Relaxed structures: Cu2In2SiS6

One point defect at a time was put into Cu2In2SiS6: Cu vacancy (site 1 of 2); Cu vacancy (site 2 of 2); In vacancy (site 1 of 2). The perfect cell has 44 atoms. Its lattice was held, and the atoms relaxed.

A neutral Cu vacancy (site 1 of 2) in Cu2In2SiS6 (Cc), 44-atom cell, spin-polarized, relaxed in r2SCAN:
43
Lattice="0 -6.8118 0 5.958 3.4059 -0.0008 3.575 0 22.5231" pbc="T T T"
S 5.704 1.715 0.075
S 2.438 0.009 2.143
In 4.841 0.756 2.152
S 2.627 -3.355 2.352
S 5.474 -1.64 2.683
Si 1.586 -5.073 3
Cu 1.997 -1.575 3.809
S 5.615 1.699 4.398
S 1.873 -5.213 5.092
In 5.66 -0.598 5.422
Cu 3.856 -4.184 5.695
S 3.497 -1.865 5.69
S 6.424 -3.437 7.796
In 2.853 -0.747 7.821
S 3.529 -5.096 7.914
S 6.484 -0.139 7.873
Si 5.531 1.608 8.534
Cu 5.984 -1.849 9.453
S 3.62 -1.7 10.02
S 5.729 1.744 10.634
Cu 1.799 -2.643 11.251
S 7.5 -1.57 11.273
In 3.678 0.485 11.252
S 4.414 -3.387 13.439
S 7.511 1.742 13.424
In 6.78 -2.614 13.45
S 4.568 0.098 13.586
Si 3.51 -1.626 14.182
Cu 3.979 -4.943 15.128
S 7.581 -1.686 15.634
S 3.665 -1.742 16.279
Cu 5.73 -0.743 16.87
S 5.499 1.592 16.897
In 7.614 -3.828 16.963
S 5.512 -1.768 18.976
In 4.726 -4.22 19.083
S 8.336 0.015 19.109
S 8.569 -3.405 19.258
Si 7.406 -1.729 19.906
Cu 7.904 1.646 20.724
S 5.625 -5.087 21.19
S 7.438 -1.616 21.976
In 5.438 -2.966 22.471

A neutral Cu vacancy (site 1 of 2) in Cu2In2SiS6 (Cc), 44-atom cell, spin-polarized, relaxed in PBEsol:
43
Lattice="0 -6.7377 0 5.8819 3.3689 0.004 3.5471 0 22.2827" pbc="T T T"
S 5.648 1.759 0.059
S 2.379 -0.028 2.075
In 4.758 0.798 2.122
S 2.63 -3.311 2.348
S 5.365 -1.603 2.679
Si 1.564 -5.03 2.963
Cu 1.965 -1.543 3.787
S 5.551 1.713 4.366
S 1.87 -5.215 5.055
In 5.581 -0.604 5.346
S 3.419 -1.878 5.608
Cu 3.81 -4.154 5.66
S 6.313 -3.356 7.675
In 2.803 -0.746 7.738
S 3.439 -5.015 7.846
S 6.411 -0.147 7.792
Si 5.452 1.607 8.44
Cu 5.899 -1.827 9.36
S 3.59 -1.697 9.926
S 5.687 1.779 10.539
Cu 1.792 -2.587 11.142
S 7.394 -1.51 11.124
In 3.643 0.498 11.135
S 4.342 -3.389 13.257
In 6.688 -2.553 13.304
S 7.388 1.721 13.29
S 4.56 0.095 13.458
Si 3.469 -1.623 14.035
Cu 3.943 -4.901 14.954
S 7.518 -1.652 15.485
S 3.663 -1.777 16.131
Cu 5.69 -0.768 16.692
S 5.441 1.526 16.691
In 7.543 -3.802 16.794
S 5.443 -1.772 18.779
In 4.673 -4.23 18.884
S 8.235 0.046 18.882
S 8.538 -3.367 19.072
Si 7.34 -1.704 19.71
Cu 7.841 1.641 20.499
S 5.603 -5.07 20.988
S 7.403 -1.574 21.785
In 5.4 -2.933 22.234

A neutral Cu vacancy (site 2 of 2) in Cu2In2SiS6 (Cc), 44-atom cell, spin-polarized, relaxed in r2SCAN:
43
Lattice="0 -6.8118 0 5.958 3.4059 -0.0008 3.575 0 22.5231" pbc="T T T"
Cu 0.017 -6.038 0.046
S 5.776 1.841 0.015
In 1.932 -2.963 0.124
S 5.745 -1.505 2.096
S 2.549 -0.055 2.079
In 4.791 0.973 2.182
S 2.978 -3.469 2.318
Si 1.742 -5.103 2.847
S 5.485 1.694 4.466
S 1.75 -5.24 4.98
In 5.705 -0.5 5.573
Cu 3.713 -4.227 5.67
S 3.662 -1.9 5.795
S 6.465 -3.417 7.83
In 2.874 -0.823 7.835
S 3.539 -5.147 7.905
S 6.591 -0.082 7.955
Si 5.54 1.643 8.55
Cu 5.988 -1.826 9.462
S 3.63 -1.694 10.078
S 5.702 1.78 10.657
S 7.488 -1.549 11.302
In 3.664 0.505 11.263
Cu 7.73 0.789 11.28
In 6.736 -2.602 13.45
S 4.376 -3.397 13.453
S 7.469 1.75 13.458
S 4.536 0.097 13.609
Si 3.479 -1.631 14.186
Cu 3.917 -4.952 15.143
S 7.517 -1.697 15.657
S 3.622 -1.769 16.285
S 5.419 -5.241 16.93
In 7.548 -3.881 16.9
Cu 5.664 -0.771 16.894
In 4.684 -4.184 19.102
S 5.426 -1.733 19.05
S 8.278 -0.001 19.077
S 8.447 -3.488 19.223
Si 7.379 -1.768 19.816
Cu 7.829 1.553 20.774
S 5.479 -5.094 21.275
S 7.515 -1.642 21.909

A neutral Cu vacancy (site 2 of 2) in Cu2In2SiS6 (Cc), 44-atom cell, spin-polarized, relaxed in PBEsol (doubtful):
43
Lattice="0 -6.7377 0 5.8819 3.3689 0.004 3.5471 0 22.2827" pbc="T T T"
Cu 0.101 -5.945 0.053
In 1.93 -2.907 0.129
S 2.489 -0.034 1.956
S 5.63 -1.446 2.077
In 4.717 1.044 2.158
S 2.968 -3.395 2.341
Si 1.702 -5.034 2.825
S 5.427 1.687 4.463
S 1.736 -5.248 4.95
In 5.614 -0.534 5.52
Cu 3.666 -4.221 5.641
S 3.568 -1.93 5.706
S 6.354 -3.35 7.712
S 3.449 -5.099 7.843
In 2.817 -0.852 7.761
S 6.53 -0.099 7.884
Si 5.46 1.627 8.46
Cu 5.905 -1.815 9.371
S 3.605 -1.705 9.992
S 5.667 1.804 10.566
In 3.631 0.512 11.139
S 7.383 -1.499 11.154
Cu 7.651 0.795 11.182
S 4.305 -3.405 13.269
In 6.645 -2.547 13.306
S 7.346 1.724 13.331
S 4.526 0.09 13.478
Si 3.441 -1.633 14.035
Cu 3.875 -4.912 14.968
S 7.452 -1.665 15.509
S 3.626 -1.807 16.133
In 7.478 -3.862 16.721
Cu 5.624 -0.789 16.726
S 5.355 1.512 16.723
S 8.169 0.032 18.837
In 4.632 -4.164 18.892
S 5.34 -1.707 18.861
S 8.393 -3.457 19.036
Si 7.303 -1.739 19.613
Cu 7.759 1.544 20.541
S 5.458 -5.048 21.063
S 7.496 -1.589 21.705
S 9.255 1.874 22.268

A neutral In vacancy (site 1 of 2) in Cu2In2SiS6 (Cc), 44-atom cell, spin-polarized, relaxed in r2SCAN:
43
Lattice="0 -6.8118 0 5.958 3.4059 -0.0008 3.575 0 22.5231" pbc="T T T"
Cu 0.126 -6.074 0.038
In 2.006 -2.981 0.01
S 5.844 1.799 0.012
S 5.886 -1.695 2.186
S 2.716 -0.021 2.237
In 5.08 0.744 2.161
S 3.008 -3.414 2.276
Si 1.874 -5.04 2.988
Cu 2.256 -1.702 3.751
S 5.945 1.587 4.288
S 1.922 -5.082 5.125
S 3.517 -1.828 5.58
In 5.635 -0.536 5.592
Cu 3.603 -3.92 6.391
S 5.581 -3.494 7.398
S 3.348 1.152 7.842
S 6.532 -0.132 7.942
Si 5.298 1.501 8.496
Cu 5.094 -1.752 8.742
S 3.471 -1.593 10.201
S 5.67 1.845 10.562
Cu 7.687 0.849 11.196
In 3.661 0.577 11.327
S 7.542 -1.458 11.415
S 4.429 -3.333 13.488
In 6.777 -2.482 13.51
S 7.497 1.861 13.491
S 4.605 0.16 13.667
Si 3.515 -1.566 14.2
Cu 3.971 -4.903 15.154
S 7.567 -1.654 15.743
S 3.67 -1.746 16.305
In 7.6 -3.867 16.912
Cu 5.703 -0.761 16.953
S 5.478 1.578 16.955
In 4.741 -4.198 19.109
S 5.474 -1.74 19.127
S 8.337 -0.013 19.088
S 8.496 -3.497 19.251
Si 7.447 -1.771 19.847
Cu 7.893 1.543 20.766
S 5.54 -5.151 21.281
S 7.613 -1.657 21.948

A neutral In vacancy (site 1 of 2) in Cu2In2SiS6 (Cc), 44-atom cell, spin-polarized, relaxed in PBEsol:
43
Lattice="0 -6.7377 0 5.8819 3.3689 0.004 3.5471 0 22.2827" pbc="T T T"
Cu 0.132 -5.987 0.046
In 1.977 -2.934 0.018
S 5.761 -1.668 2.172
S 2.63 -0.042 2.16
In 4.983 0.77 2.15
S 3.005 -3.374 2.279
Si 1.827 -4.989 2.969
Cu 2.205 -1.692 3.682
S 5.866 1.594 4.277
S 1.89 -5.076 5.105
S 3.432 -1.842 5.524
In 5.533 -0.521 5.596
Cu 3.564 -3.941 6.273
S 5.49 -3.439 7.3
S 3.403 1.003 7.656
S 6.578 -0.161 7.902
Si 5.311 1.469 8.417
Cu 5.056 -1.694 8.638
S 3.406 -1.534 10.054
S 5.637 1.904 10.472
In 3.638 0.603 11.198
Cu 7.596 0.884 11.18
S 7.452 -1.383 11.276
S 4.367 -3.335 13.305
In 6.691 -2.415 13.363
S 7.372 1.838 13.363
S 4.589 0.164 13.533
Si 3.479 -1.563 14.043
Cu 3.925 -4.85 14.991
S 7.506 -1.617 15.596
S 3.666 -1.781 16.148
In 7.523 -3.843 16.733
S 5.407 1.518 16.748
Cu 5.654 -0.78 16.784
In 4.678 -4.188 18.904
S 5.378 -1.722 18.932
S 8.217 0.021 18.851
S 8.437 -3.462 19.067
Si 7.357 -1.742 19.642
Cu 7.799 1.53 20.54
S 5.496 -5.117 21.076
S 7.554 -1.594 21.743
S 9.295 1.818 22.281
